Relaxed structures: Fe3Co2Pt

In Fe3Co2Pt, every Pt atom was replaced by Mn, Ni or Pd. Each began in the structure of Fe3Co2Pt, and the atoms and the lattice relaxed within its symmetry.

Fe3Co2Pd (P-3m1), spin-polarized, relaxed in PBE (VASP):
{"group": "P-3m1", "cell": {"a": 4.098, "c": 5.121}, "sites": [["Co", "2d", "1/3", "2/3", 0.1728], ["Fe", "1a", 0, 0, 0], ["Fe", "2d", "1/3", "2/3", 0.7013], ["Pd", "1b", 0, 0, 0.5]]}

Fe3Co2Mn (P-3m1), held on the lattice of Fe3Co2Pt, spin-polarized, relaxed in PBEsol (GPAW):
{"group": "P-3m1", "cell": {"a": 4.059, "c": 5.055}, "sites": [["Co", "2d", "1/3", "2/3", 0.1686], ["Fe", "1a", 0, 0, 0], ["Fe", "2d", "1/3", "2/3", 0.6667], ["Mn", "1b", 0, 0, 0.5]]}

Fe3Co2Mn (P-3m1), held on the lattice of Fe3Co2Pt, spin-polarized, relaxed in PBE (VASP):
{"group": "P-3m1", "cell": {"a": 4.109, "c": 5.118}, "sites": [["Co", "2d", "1/3", "2/3", 0.171], ["Fe", "1a", 0, 0, 0], ["Fe", "2d", "1/3", "2/3", 0.6709], ["Mn", "1b", 0, 0, 0.5]]}
